Relaxed structures: LiNbO3

One point defect at a time was put into LiNbO3: Li vacancy; Nb-on-Li antisite; Li interstitial. The perfect cell has 40 atoms. Its lattice was held, and the atoms relaxed.

A neutral Li vacancy in LiNbO3 (R3c), 40-atom cell, spin-polarized, relaxed in r2SCAN (VASP):
{"group": "R3", "cell": {"a": 10.262, "c": 13.88}, "sites": [["Li", "3a", 0, 0, 0.2218], ["Li", "9b", 0.1663, 0.3341, 0.0505], ["Li", "9b", 0.169, 0.8306, 0.5494], ["Nb", "3a", 0, 0, 0.0005], ["Nb", "3a", 0, 0, 0.5032], ["Nb", "9b", 0.1674, 0.3363, 0.8354], ["Nb", "9b", 0.1688, 0.8291, 0.3339], ["O", "9b", 0.0206, 0.3508, 0.9378], ["O", "9b", 0.022, 0.1689, 0.4339], ["O", "9b", 0.0226, 0.6688, 0.4357], ["O", "9b", 0.0235, 0.8513, 0.9369], ["O", "9b", 0.14, 0.4629, 0.4401], ["O", "9b", 0.1491, 0.6721, 0.9382], ["O", "9b", 0.1594, 0.0152, 0.1043], ["O", "9b", 0.1642, 0.1505, 0.5979]]}

A neutral Nb-on-Li antisite in LiNbO3 (R3c), 40-atom cell, relaxed in r2SCAN (VASP):
{"group": "R3", "cell": {"a": 10.262, "c": 13.88}, "sites": [["Li", "3a", 0, 0, 0.2185], ["Li", "9b", 0.0011, 0.5038, 0.7205], ["Li", "9b", 0.169, 0.829, 0.5509], ["Nb", "3a", 0, 0, 0], ["Nb", "3a", 0, 0, 0.5013], ["Nb", "3a", 0, 0, 0.6959], ["Nb", "9b", 0.0021, 0.4942, 0.0062], ["Nb", "9b", 0.1669, 0.8228, 0.8392], ["O", "9b", 0.0156, 0.3467, 0.9346], ["O", "9b", 0.0195, 0.173, 0.4326], ["O", "9b", 0.023, 0.8508, 0.9376], ["O", "9b", 0.0233, 0.6721, 0.4372], ["O", "9b", 0.1503, 0.6742, 0.936], ["O", "9b", 0.1579, 0.4892, 0.4385], ["O", "9b", 0.1604, 0.014, 0.1039], ["O", "9b", 0.1632, 0.1562, 0.5995]]}

A neutral Nb-on-Li antisite in LiNbO3 (R3c), 40-atom cell, relaxed in PBEsol (Quantum ESPRESSO):
{"group": "R3", "cell": {"a": 10.268, "c": 13.826}, "sites": [["Li", "3a", 0, 0, 0.2226], ["Li", "9b", 0.0023, 0.5064, 0.7207], ["Li", "9b", 0.1688, 0.8271, 0.5524], ["Nb", "3a", 0, 0, 0.0015], ["Nb", "3a", 0, 0, 0.4994], ["Nb", "3a", 0, 0, 0.6964], ["Nb", "9b", 0.1606, 0.3342, 0.3405], ["Nb", "9b", 0.1687, 0.8243, 0.8406], ["O", "9b", 0.0154, 0.3471, 0.9333], ["O", "9b", 0.0204, 0.1725, 0.4302], ["O", "9b", 0.0248, 0.852, 0.9383], ["O", "9b", 0.0266, 0.6716, 0.4362], ["O", "9b", 0.146, 0.6723, 0.9353], ["O", "9b", 0.1598, 0.4918, 0.4388], ["O", "9b", 0.1599, 0.0138, 0.104], ["O", "9b", 0.1602, 0.1536, 0.5983]]}

A neutral Li interstitial in LiNbO3 (R3c), 40-atom cell, relaxed in r2SCAN (VASP):
{"group": "R3", "cell": {"a": 10.262, "c": 13.88}, "sites": [["Li", "3a", 0, 0, 0.2338], ["Li", "3a", 0, 0, 0.6884], ["Li", "3a", 0, 0, 0.841], ["Li", "9b", 0, 0.499, 0.2192], ["Li", "9b", 0.1666, 0.3345, 0.0531], ["Nb", "3a", 0, 0, 0.0237], ["Nb", "3a", 0, 0, 0.4946], ["Nb", "9b", 0.0067, 0.5076, 0.5074], ["Nb", "9b", 0.169, 0.8299, 0.3349], ["O", "9b", 0.0199, 0.3512, 0.9363], ["O", "9b", 0.0207, 0.671, 0.4362], ["O", "9b", 0.0218, 0.1731, 0.4344], ["O", "9b", 0.0238, 0.8578, 0.9338], ["O", "9b", 0.1474, 0.6722, 0.938], ["O", "9b", 0.1594, 0.1443, 0.6], ["O", "9b", 0.1596, 0.4866, 0.4365], ["O", "9b", 0.1656, 0.017, 0.1047]]}
